Relaxed structures: Fe6InGaB

In Fe6InGaB, the spins of the Fe atoms were started parallel, alternating in sign from one plane of Fe to the next, or absent. The atoms, the lattice and the sizes of the moments relaxed in each state.

Fe6InGaB (P-6), spins ferromagnetic, relaxed in r2SCAN (our DFT code):
{"group": "P-6", "cell": {"a": 6.64, "c": 2.949}, "sites": [["B", "1b", 0, 0, 0.5], ["Fe", "3j", 0.2329, 0.002, 0], ["Fe", "3k", 0.3567, 0.3364, 0.5], ["Ga", "1e", "2/3", "1/3", 0], ["In", "1c", "1/3", "2/3", 0]]}

Fe6InGaB (P-6), spins ferromagnetic, relaxed in PBEsol (our DFT code):
{"group": "P-6", "cell": {"a": 6.535, "c": 2.896}, "sites": [["B", "1b", 0, 0, 0.5], ["Fe", "3j", 0.2313, 0.0019, 0], ["Fe", "3k", 0.363, 0.3406, 0.5], ["Ga", "1e", "2/3", "1/3", 0], ["In", "1c", "1/3", "2/3", 0]]}

Fe6InGaB (P-6), spins ferromagnetic, relaxed in BEEF-vdW (VASP):
{"group": "P-6", "cell": {"a": 6.66, "c": 2.965}, "sites": [["B", "1b", 0, 0, 0.5], ["Fe", "3j", 0.2307, 0.002, 0], ["Fe", "3k", 0.3604, 0.338, 0.5], ["Ga", "1e", "2/3", "1/3", 0], ["In", "1c", "1/3", "2/3", 0]]}

Fe6InGaB (P-6), spins ferromagnetic, relaxed in r2SCAN+rVV10 (our DFT code):
{"group": "P-6", "cell": {"a": 6.614, "c": 2.938}, "sites": [["B", "1b", 0, 0, 0.5], ["Fe", "3j", 0.2337, 0.0021, 0], ["Fe", "3k", 0.3579, 0.3376, 0.5], ["Ga", "1e", "2/3", "1/3", 0], ["In", "1c", "1/3", "2/3", 0]]}

Fe6InGaB (P-6), no spin, relaxed in r2SCAN (our DFT code):
{"group": "P-6", "cell": {"a": 6.602, "c": 2.684}, "sites": [["B", "1b", 0, 0, 0.5], ["Fe", "3j", 0.0007, 0.2302, 0], ["Fe", "3k", 0.3608, 0.3389, 0.5], ["Ga", "1e", "2/3", "1/3", 0], ["In", "1c", "1/3", "2/3", 0]]}

Fe6InGaB (P-6), no spin, relaxed in PBEsol (our DFT code):
{"group": "P-6", "cell": {"a": 6.587, "c": 2.665}, "sites": [["B", "1b", 0, 0, 0.5], ["Fe", "3j", 0.2334, 0, 0], ["Fe", "3k", 0.3588, 0.339, 0.5], ["Ga", "1e", "2/3", "1/3", 0], ["In", "1c", "1/3", "2/3", 0]]}

Fe6InGaB (P-6), no spin, relaxed in BEEF-vdW (VASP):
{"group": "P-6", "cell": {"a": 6.686, "c": 2.722}, "sites": [["B", "1b", 0, 0, 0.5], ["Fe", "3j", 0.0004, 0.2309, 0], ["Fe", "3k", 0.3601, 0.339, 0.5], ["Ga", "1e", "2/3", "1/3", 0], ["In", "1c", "1/3", "2/3", 0]]}

Fe6InGaB (P-6), no spin, relaxed in r2SCAN+rVV10 (our DFT code):
{"group": "P-6", "cell": {"a": 6.579, "c": 2.676}, "sites": [["B", "1b", 0, 0, 0.5], ["Fe", "3j", 0.0004, 0.2312, 0], ["Fe", "3k", 0.3617, 0.3402, 0.5], ["Ga", "1e", "2/3", "1/3", 0], ["In", "1c", "1/3", "2/3", 0]]}
